Relaxed structures: SrAl2Si2

Hydrostatic pressure was applied to SrAl2Si2. The atoms and the lattice relaxed at each pressure.

SrAl2Si2 (P-3m1), relaxed in LAK (VASP):
{"group": "P-3m1", "cell": {"a": 4.201, "c": 7.469}, "sites": [["Al", "2d", "1/3", "2/3", 0.6238], ["Si", "2d", "1/3", "2/3", 0.2792], ["Sr", "1a", 0, 0, 0]]}

SrAl2Si2 (P-3m1), relaxed in PBE+D3 (CP2K):
{"group": "P-3m1", "cell": {"a": 4.179, "c": 7.356}, "sites": [["Al", "2d", "1/3", "2/3", 0.6241], ["Si", "2d", "1/3", "2/3", 0.2749], ["Sr", "1a", 0, 0, 0]]}

SrAl2Si2 (P-3m1), at 1.5 GPa, relaxed in r2SCAN (VASP):
{"group": "P-3m1", "cell": {"a": 4.161, "c": 7.373}, "sites": [["Al", "2d", "1/3", "2/3", 0.6242], ["Si", "2d", "1/3", "2/3", 0.2765], ["Sr", "1a", 0, 0, 0]]}

SrAl2Si2 (P-3m1), at 1.5 GPa, relaxed in PBE (GPAW):
{"group": "P-3m1", "cell": {"a": 4.18, "c": 7.37}, "sites": [["Al", "2d", "1/3", "2/3", 0.6256], ["Si", "2d", "1/3", "2/3", 0.2749], ["Sr", "1a", 0, 0, 0]]}

SrAl2Si2 (P-3m1), at 1.5 GPa, relaxed in LAK (VASP):
{"group": "P-3m1", "cell": {"a": 4.173, "c": 7.401}, "sites": [["Al", "2d", "1/3", "2/3", 0.6242], ["Si", "2d", "1/3", "2/3", 0.2781], ["Sr", "1a", 0, 0, 0]]}

SrAl2Si2 (P-3m1), at 1.5 GPa, relaxed in PBE+D3 (CP2K):
{"group": "P-3m1", "cell": {"a": 4.15, "c": 7.284}, "sites": [["Al", "2d", "1/3", "2/3", 0.6243], ["Si", "2d", "1/3", "2/3", 0.2735], ["Sr", "1a", 0, 0, 0]]}

SrAl2Si2 (P-3m1), at 3 GPa, relaxed in r2SCAN (VASP):
{"group": "P-3m1", "cell": {"a": 4.135, "c": 7.311}, "sites": [["Al", "2d", "1/3", "2/3", 0.6243], ["Si", "2d", "1/3", "2/3", 0.2754], ["Sr", "1a", 0, 0, 0]]}

SrAl2Si2 (P-3m1), at 3 GPa, relaxed in PBE (GPAW):
{"group": "P-3m1", "cell": {"a": 4.153, "c": 7.301}, "sites": [["Al", "2d", "1/3", "2/3", 0.6258], ["Si", "2d", "1/3", "2/3", 0.2736], ["Sr", "1a", 0, 0, 0]]}

SrAl2Si2 (P-3m1), at 3 GPa, relaxed in LAK (VASP):
{"group": "P-3m1", "cell": {"a": 4.148, "c": 7.343}, "sites": [["Al", "2d", "1/3", "2/3", 0.6242], ["Si", "2d", "1/3", "2/3", 0.277], ["Sr", "1a", 0, 0, 0]]}

SrAl2Si2 (P-3m1), at 3 GPa, relaxed in PBE+D3 (CP2K):
{"group": "P-3m1", "cell": {"a": 4.123, "c": 7.218}, "sites": [["Al", "2d", "1/3", "2/3", 0.6245], ["Si", "2d", "1/3", "2/3", 0.2723], ["Sr", "1a", 0, 0, 0]]}

SrAl2Si2 (P-3m1), at 6 GPa, relaxed in r2SCAN (VASP):
{"group": "P-3m1", "cell": {"a": 4.09, "c": 7.201}, "sites": [["Al", "2d", "1/3", "2/3", 0.6245], ["Si", "2d", "1/3", "2/3", 0.2733], ["Sr", "1a", 0, 0, 0]]}

SrAl2Si2 (P-3m1), at 6 GPa, relaxed in PBE (GPAW):
{"group": "P-3m1", "cell": {"a": 4.106, "c": 7.179}, "sites": [["Al", "2d", "1/3", "2/3", 0.6261], ["Si", "2d", "1/3", "2/3", 0.2712], ["Sr", "1a", 0, 0, 0]]}

SrAl2Si2 (P-3m1), at 6 GPa, relaxed in LAK (VASP):
{"group": "P-3m1", "cell": {"a": 4.103, "c": 7.239}, "sites": [["Al", "2d", "1/3", "2/3", 0.6244], ["Si", "2d", "1/3", "2/3", 0.2752], ["Sr", "1a", 0, 0, 0]]}

SrAl2Si2 (P-3m1), at 6 GPa, relaxed in PBE+D3 (CP2K):
{"group": "P-3m1", "cell": {"a": 4.077, "c": 7.101}, "sites": [["Al", "2d", "1/3", "2/3", 0.6249], ["Si", "2d", "1/3", "2/3", 0.2701], ["Sr", "1a", 0, 0, 0]]}
